Relaxed structures: Ta4Mo3Ir

Biaxial strain was applied to Ta4Mo3Ir in the (001) plane. Positive strain is tensile. Indices refer to the conventional cell of the ordered crystal (Pmmm). On the cubic axes of the simpler crystal in which Mo and Ir aren't told apart, (001) is of the type {110}. The atoms and the rest of the lattice relaxed, so that the only stress is the imposed one.

Ta4Mo3Ir (Pmmm), relaxed in PBEsol (our DFT code):
{"group": "Pmmm", "cell": {"a": 3.209, "b": 4.498, "c": 8.971}, "sites": [["Ir", "1h", 0.5, 0.5, 0.5], ["Mo", "1f", 0.5, 0.5, 0], ["Mo", "2s", 0.5, 0, 0.2551], ["Ta", "1a", 0, 0, 0], ["Ta", "1c", 0, 0, 0.5], ["Ta", "2r", 0, 0.5, 0.2486]]}

Ta4Mo3Ir (Pmmm), relaxed in OFR2 (VASP):
{"group": "Pmmm", "cell": {"a": 3.215, "b": 4.509, "c": 8.992}, "sites": [["Ir", "1h", 0.5, 0.5, 0.5], ["Mo", "1f", 0.5, 0.5, 0], ["Mo", "2s", 0.5, 0, 0.2552], ["Ta", "1a", 0, 0, 0], ["Ta", "1c", 0, 0, 0.5], ["Ta", "2r", 0, 0.5, 0.2486]]}

Ta4Mo3Ir (Pmmm), relaxed in r2SCAN+SOC (our DFT code):
{"group": "Pmmm", "cell": {"a": 3.227, "b": 4.525, "c": 9.024}, "sites": [["Ir", "1h", 0.5, 0.5, 0.5], ["Mo", "1f", 0.5, 0.5, 0], ["Mo", "2s", 0.5, 0, 0.2556], ["Ta", "1a", 0, 0, 0], ["Ta", "1c", 0, 0, 0.5], ["Ta", "2r", 0, 0.5, 0.2487]]}

Ta4Mo3Ir (Pmmm), relaxed in HSE06 (our DFT code):
{"group": "Pmmm", "cell": {"a": 3.187, "b": 4.54, "c": 9.056}, "sites": [["Ir", "1h", 0.5, 0.5, 0.5], ["Mo", "1f", 0.5, 0.5, 0], ["Mo", "2s", 0.5, 0, 0.2561], ["Ta", "1a", 0, 0, 0], ["Ta", "1c", 0, 0, 0.5], ["Ta", "2r", 0, 0.5, 0.2467]]}

Ta4Mo3Ir (Pmmm), +0.8% biaxial strain in the (001) plane, relaxed in r2SCAN (our DFT code):
{"group": "Pmmm", "cell": {"a": 3.252, "b": 4.563, "c": 8.96}, "sites": [["Ir", "1h", 0.5, 0.5, 0.5], ["Mo", "1f", 0.5, 0.5, 0], ["Mo", "2s", 0.5, 0, 0.2552], ["Ta", "1a", 0, 0, 0], ["Ta", "1c", 0, 0, 0.5], ["Ta", "2r", 0, 0.5, 0.2489]]}

Ta4Mo3Ir (Pmmm), +0.8% biaxial strain in the (001) plane, relaxed in PBEsol (our DFT code):
{"group": "Pmmm", "cell": {"a": 3.235, "b": 4.534, "c": 8.902}, "sites": [["Ir", "1h", 0.5, 0.5, 0.5], ["Mo", "1f", 0.5, 0.5, 0], ["Mo", "2s", 0.5, 0, 0.2548], ["Ta", "1a", 0, 0, 0], ["Ta", "1c", 0, 0, 0.5], ["Ta", "2r", 0, 0.5, 0.2488]]}

Ta4Mo3Ir (Pmmm), +0.8% biaxial strain in the (001) plane, relaxed in OFR2 (VASP):
{"group": "Pmmm", "cell": {"a": 3.241, "b": 4.545, "c": 8.922}, "sites": [["Ir", "1h", 0.5, 0.5, 0.5], ["Mo", "1f", 0.5, 0.5, 0], ["Mo", "2s", 0.5, 0, 0.255], ["Ta", "1a", 0, 0, 0], ["Ta", "1c", 0, 0, 0.5], ["Ta", "2r", 0, 0.5, 0.2489]]}

Ta4Mo3Ir (Pmmm), +0.8% biaxial strain in the (001) plane, relaxed in r2SCAN+SOC (our DFT code):
{"group": "Pmmm", "cell": {"a": 3.252, "b": 4.561, "c": 8.956}, "sites": [["Ir", "1h", 0.5, 0.5, 0.5], ["Mo", "1f", 0.5, 0.5, 0], ["Mo", "2s", 0.5, 0, 0.2552], ["Ta", "1a", 0, 0, 0], ["Ta", "1c", 0, 0, 0.5], ["Ta", "2r", 0, 0.5, 0.2489]]}

Ta4Mo3Ir (Pmmm), +0.8% biaxial strain in the (001) plane, relaxed in HSE06 (our DFT code):
{"group": "Pmmm", "cell": {"a": 3.213, "b": 4.576, "c": 8.982}, "sites": [["Ir", "1h", 0.5, 0.5, 0.5], ["Mo", "1f", 0.5, 0.5, 0], ["Mo", "2s", 0.5, 0, 0.2557], ["Ta", "1a", 0, 0, 0], ["Ta", "1c", 0, 0, 0.5], ["Ta", "2r", 0, 0.5, 0.2469]]}

Ta4Mo3Ir (Pmmm), +1.6% biaxial strain in the (001) plane, relaxed in r2SCAN (our DFT code):
{"group": "Pmmm", "cell": {"a": 3.277, "b": 4.599, "c": 8.887}, "sites": [["Ir", "1h", 0.5, 0.5, 0.5], ["Mo", "1f", 0.5, 0.5, 0], ["Mo", "2s", 0.5, 0, 0.2549], ["Ta", "1a", 0, 0, 0], ["Ta", "1c", 0, 0, 0.5], ["Ta", "2r", 0, 0.5, 0.249]]}

Ta4Mo3Ir (Pmmm), +1.6% biaxial strain in the (001) plane, relaxed in PBEsol (our DFT code):
{"group": "Pmmm", "cell": {"a": 3.261, "b": 4.57, "c": 8.832}, "sites": [["Ir", "1h", 0.5, 0.5, 0.5], ["Mo", "1f", 0.5, 0.5, 0], ["Mo", "2s", 0.5, 0, 0.2545], ["Ta", "1a", 0, 0, 0], ["Ta", "1c", 0, 0, 0.5], ["Ta", "2r", 0, 0.5, 0.249]]}

Ta4Mo3Ir (Pmmm), +1.6% biaxial strain in the (001) plane, relaxed in OFR2 (VASP):
{"group": "Pmmm", "cell": {"a": 3.267, "b": 4.581, "c": 8.849}, "sites": [["Ir", "1h", 0.5, 0.5, 0.5], ["Mo", "1f", 0.5, 0.5, 0], ["Mo", "2s", 0.5, 0, 0.2547], ["Ta", "1a", 0, 0, 0], ["Ta", "1c", 0, 0, 0.5], ["Ta", "2r", 0, 0.5, 0.249]]}

Ta4Mo3Ir (Pmmm), +1.6% biaxial strain in the (001) plane, relaxed in r2SCAN+SOC (our DFT code):
{"group": "Pmmm", "cell": {"a": 3.278, "b": 4.597, "c": 8.886}, "sites": [["Ir", "1h", 0.5, 0.5, 0.5], ["Mo", "1f", 0.5, 0.5, 0], ["Mo", "2s", 0.5, 0, 0.2549], ["Ta", "1a", 0, 0, 0], ["Ta", "1c", 0, 0, 0.5], ["Ta", "2r", 0, 0.5, 0.2491]]}

Ta4Mo3Ir (Pmmm), +1.6% biaxial strain in the (001) plane, relaxed in HSE06 (our DFT code):
{"group": "Pmmm", "cell": {"a": 3.239, "b": 4.612, "c": 8.897}, "sites": [["Ir", "1h", 0.5, 0.5, 0.5], ["Mo", "1f", 0.5, 0.5, 0], ["Mo", "2s", 0.5, 0, 0.2551], ["Ta", "1a", 0, 0, 0], ["Ta", "1c", 0, 0, 0.5], ["Ta", "2r", 0, 0.5, 0.2474]]}

Ta4Mo3Ir (Pmmm), +2.4% biaxial strain in the (001) plane, relaxed in r2SCAN (our DFT code):
{"group": "Pmmm", "cell": {"a": 3.303, "b": 4.636, "c": 8.817}, "sites": [["Ir", "1h", 0.5, 0.5, 0.5], ["Mo", "1f", 0.5, 0.5, 0], ["Mo", "2s", 0.5, 0, 0.2545], ["Ta", "1a", 0, 0, 0], ["Ta", "1c", 0, 0, 0.5], ["Ta", "2r", 0, 0.5, 0.2492]]}

Ta4Mo3Ir (Pmmm), +2.4% biaxial strain in the (001) plane, relaxed in PBEsol (our DFT code):
{"group": "Pmmm", "cell": {"a": 3.286, "b": 4.606, "c": 8.765}, "sites": [["Ir", "1h", 0.5, 0.5, 0.5], ["Mo", "1f", 0.5, 0.5, 0], ["Mo", "2s", 0.5, 0, 0.2542], ["Ta", "1a", 0, 0, 0], ["Ta", "1c", 0, 0, 0.5], ["Ta", "2r", 0, 0.5, 0.2491]]}

Ta4Mo3Ir (Pmmm), +2.4% biaxial strain in the (001) plane, relaxed in OFR2 (VASP):
{"group": "Pmmm", "cell": {"a": 3.292, "b": 4.617, "c": 8.781}, "sites": [["Ir", "1h", 0.5, 0.5, 0.5], ["Mo", "1f", 0.5, 0.5, 0], ["Mo", "2s", 0.5, 0, 0.2543], ["Ta", "1a", 0, 0, 0], ["Ta", "1c", 0, 0, 0.5], ["Ta", "2r", 0, 0.5, 0.2492]]}

Ta4Mo3Ir (Pmmm), +2.4% biaxial strain in the (001) plane, relaxed in r2SCAN+SOC (our DFT code):
{"group": "Pmmm", "cell": {"a": 3.304, "b": 4.633, "c": 8.817}, "sites": [["Ir", "1h", 0.5, 0.5, 0.5], ["Mo", "1f", 0.5, 0.5, 0], ["Mo", "2s", 0.5, 0, 0.2545], ["Ta", "1a", 0, 0, 0], ["Ta", "1c", 0, 0, 0.5], ["Ta", "2r", 0, 0.5, 0.2493]]}

Ta4Mo3Ir (Pmmm), +2.4% biaxial strain in the (001) plane, relaxed in HSE06 (our DFT code):
{"group": "Pmmm", "cell": {"a": 3.264, "b": 4.648, "c": 8.821}, "sites": [["Ir", "1h", 0.5, 0.5, 0.5], ["Mo", "1f", 0.5, 0.5, 0], ["Mo", "2s", 0.5, 0, 0.2545], ["Ta", "1a", 0, 0, 0], ["Ta", "1c", 0, 0, 0.5], ["Ta", "2r", 0, 0.5, 0.2479]]}

Ta4Mo3Ir (Pmmm), +2.4% biaxial strain in the (001) plane, other dimensions held, relaxed in r2SCAN (our DFT code):
{"group": "Pmmm", "cell": {"a": 3.303, "b": 4.636, "c": 9.029}, "sites": [["Ir", "1h", 0.5, 0.5, 0.5], ["Mo", "1f", 0.5, 0.5, 0], ["Mo", "2s", 0.5, 0, 0.2552], ["Ta", "1a", 0, 0, 0], ["Ta", "1c", 0, 0, 0.5], ["Ta", "2r", 0, 0.5, 0.2492]]}

Ta4Mo3Ir (Pmmm), +2.4% biaxial strain in the (001) plane, other dimensions held, relaxed in PBEsol (our DFT code):
{"group": "Pmmm", "cell": {"a": 3.286, "b": 4.606, "c": 8.971}, "sites": [["Ir", "1h", 0.5, 0.5, 0.5], ["Mo", "1f", 0.5, 0.5, 0], ["Mo", "2s", 0.5, 0, 0.2549], ["Ta", "1a", 0, 0, 0], ["Ta", "1c", 0, 0, 0.5], ["Ta", "2r", 0, 0.5, 0.2491]]}

Ta4Mo3Ir (Pmmm), +2.4% biaxial strain in the (001) plane, other dimensions held, relaxed in OFR2 (VASP):
{"group": "Pmmm", "cell": {"a": 3.292, "b": 4.617, "c": 8.992}, "sites": [["Ir", "1h", 0.5, 0.5, 0.5], ["Mo", "1f", 0.5, 0.5, 0], ["Mo", "2s", 0.5, 0, 0.255], ["Ta", "1a", 0, 0, 0], ["Ta", "1c", 0, 0, 0.5], ["Ta", "2r", 0, 0.5, 0.2492]]}

Ta4Mo3Ir (Pmmm), +2.4% biaxial strain in the (001) plane, other dimensions held, relaxed in r2SCAN+SOC (our DFT code):
{"group": "Pmmm", "cell": {"a": 3.304, "b": 4.633, "c": 9.025}, "sites": [["Ir", "1h", 0.5, 0.5, 0.5], ["Mo", "1f", 0.5, 0.5, 0], ["Mo", "2s", 0.5, 0, 0.2552], ["Ta", "1a", 0, 0, 0], ["Ta", "1c", 0, 0, 0.5], ["Ta", "2r", 0, 0.5, 0.2493]]}

Ta4Mo3Ir (Pmmm), +2.4% biaxial strain in the (001) plane, other dimensions held, relaxed in HSE06 (our DFT code):
{"group": "Pmmm", "cell": {"a": 3.264, "b": 4.648, "c": 9.056}, "sites": [["Ir", "1h", 0.5, 0.5, 0.5], ["Mo", "1f", 0.5, 0.5, 0], ["Mo", "2s", 0.5, 0, 0.2557], ["Ta", "1a", 0, 0, 0], ["Ta", "1c", 0, 0, 0.5], ["Ta", "2r", 0, 0.5, 0.2472]]}
